Relaxed structures: SnSi2O6

In SnSi2O6, every Si atom was replaced by C or Ge. Each began in the structure of SnSi2O6, and the atoms and the lattice relaxed within its symmetry.

SnGe2O6 (C222), held on the lattice of SnSi2O6, relaxed in PBE (VASP):
{"group": "C222", "cell": {"a": 5.239, "b": 9.622, "c": 5.913}, "sites": [["Ge", "4k", 0.25, 0.25, 0.3283], ["O", "4h", 0, 0.2065, 0.5], ["O", "8l", 0.2475, 0.1001, 0.1683], ["Sn", "2b", 0, 0.5, 0]]}
